Relaxed structures: MgZn2S2Se

Shear strain was applied to MgZn2S2Se between [110] and [001]. The strain is the decrease of the right angle between them, in hundredths of a radian. Indices refer to the conventional cell of the ordered crystal (I-4m2). Only the atoms relaxed in the strained cells.

MgZn2S2Se (I-4m2), relaxed in r2SCAN (VASP):
{"group": "I-4m2", "cell": {"a": 3.939, "c": 16.703}, "sites": [["Mg", "2a", 0, 0, 0], ["S", "4f", 0, 0.5, 0.5859], ["Se", "2c", 0, 0.5, 0.25], ["Zn", "4e", 0, 0, 0.3361]]}

MgZn2S2Se (I-4m2), relaxed in PBE0 (VASP):
{"group": "I-4m2", "cell": {"a": 3.95, "c": 16.789}, "sites": [["Mg", "2a", 0, 0, 0], ["S", "4f", 0, 0.5, 0.5853], ["Se", "2c", 0, 0.5, 0.25], ["Zn", "4e", 0, 0, 0.3364]]}

MgZn2S2Se (I-4m2), relaxed in LDA (SIESTA):
{"group": "I-4m2", "cell": {"a": 3.896, "c": 16.444}, "sites": [["Mg", "2a", 0, 0, 0], ["S", "4f", 0, 0.5, 0.5874], ["Se", "2c", 0, 0.5, 0.25], ["Zn", "4e", 0, 0, 0.3365]]}

MgZn2S2Se (I-4m2), +0.75% shear strain between [110] and [001], relaxed in r2SCAN (VASP):
{"group": "C2", "cell": {"a": 5.571, "b": 5.571, "c": 8.784, "beta": 108.06}, "sites": [["Mg", "2a", 0, 0.9996, 0], ["S", "4c", 0.1639, 0.2511, 0.8282], ["Se", "2b", 0, 0.7502, 0.5], ["Zn", "4c", 0.1646, 0.499, 0.3277]]}

MgZn2S2Se (I-4m2), +0.75% shear strain between [110] and [001], relaxed in PBEsol (VASP):
{"group": "C2", "cell": {"a": 5.548, "b": 5.548, "c": 8.756, "beta": 108.04}, "sites": [["Mg", "2a", 0, 0.9986, 0], ["S", "4c", 0.1627, 0.2507, 0.8267], ["Se", "2b", 0, 0.7507, 0.5], ["Zn", "4c", 0.1643, 0.4997, 0.3278]]}

MgZn2S2Se (I-4m2), +0.75% shear strain between [110] and [001], relaxed in LDA (SIESTA):
{"group": "C2", "cell": {"a": 5.509, "b": 5.509, "c": 8.652, "beta": 108.13}, "sites": [["Mg", "2a", 0, 0.9985, 0], ["S", "4c", 0.162, 0.2506, 0.8251], ["Se", "2b", 0, 0.7511, 0.5], ["Zn", "4c", 0.1635, 0.4996, 0.3269]]}

MgZn2S2Se (I-4m2), +1.5% shear strain between [110] and [001], relaxed in r2SCAN (VASP):
{"group": "C2", "cell": {"a": 5.571, "b": 5.571, "c": 8.764, "beta": 107.67}, "sites": [["Mg", "2a", 0, 0.9983, 0], ["S", "4c", 0.1634, 0.2517, 0.8282], ["Se", "2b", 0, 0.7509, 0.5], ["Zn", "4c", 0.1648, 0.4986, 0.3277]]}

MgZn2S2Se (I-4m2), +1.5% shear strain between [110] and [001], relaxed in PBEsol (VASP):
{"group": "C2", "cell": {"a": 5.549, "b": 5.548, "c": 8.737, "beta": 107.65}, "sites": [["Mg", "2a", 0, 0.9973, 0], ["S", "4c", 0.1621, 0.2514, 0.8267], ["Se", "2b", 0, 0.7514, 0.5], ["Zn", "4c", 0.1646, 0.4993, 0.3277]]}

MgZn2S2Se (I-4m2), +1.5% shear strain between [110] and [001], relaxed in LDA (SIESTA):
{"group": "C2", "cell": {"a": 5.509, "b": 5.509, "c": 8.633, "beta": 107.75}, "sites": [["Mg", "2a", 0, 0.9971, 0], ["S", "4c", 0.1614, 0.2514, 0.8252], ["Se", "2b", 0, 0.7519, 0.5], ["Zn", "4c", 0.1638, 0.4992, 0.3269]]}

MgZn2S2Se (I-4m2), +2.25% shear strain between [110] and [001], relaxed in r2SCAN (VASP):
{"group": "C2", "cell": {"a": 5.571, "b": 5.571, "c": 8.745, "beta": 107.28}, "sites": [["Mg", "2a", 0, 0.997, 0], ["S", "4c", 0.1629, 0.2523, 0.8283], ["Se", "2b", 0, 0.7518, 0.5], ["Zn", "4c", 0.1648, 0.4983, 0.3277]]}

MgZn2S2Se (I-4m2), +2.25% shear strain between [110] and [001], relaxed in PBEsol (VASP):
{"group": "C2", "cell": {"a": 5.549, "b": 5.548, "c": 8.717, "beta": 107.26}, "sites": [["Mg", "2a", 0, 0.9959, 0], ["S", "4c", 0.1615, 0.2521, 0.8267], ["Se", "2b", 0, 0.7521, 0.5], ["Zn", "4c", 0.1649, 0.4989, 0.3277]]}

MgZn2S2Se (I-4m2), +2.25% shear strain between [110] and [001], relaxed in PBE0 (VASP):
{"group": "C2", "cell": {"a": 5.586, "b": 5.585, "c": 8.788, "beta": 107.24}, "sites": [["Mg", "2a", 0, 0.9965, 0], ["S", "4c", 0.1634, 0.2519, 0.8294], ["Se", "2b", 0, 0.7521, 0.5], ["Zn", "4c", 0.1642, 0.4987, 0.3271]]}

MgZn2S2Se (I-4m2), +2.25% shear strain between [110] and [001], relaxed in LDA (SIESTA):
{"group": "C2", "cell": {"a": 5.51, "b": 5.509, "c": 8.614, "beta": 107.36}, "sites": [["Mg", "2a", 0, 0.9958, 0], ["S", "4c", 0.1608, 0.2522, 0.8252], ["Se", "2b", 0, 0.7525, 0.5], ["Zn", "4c", 0.1642, 0.4987, 0.3269]]}
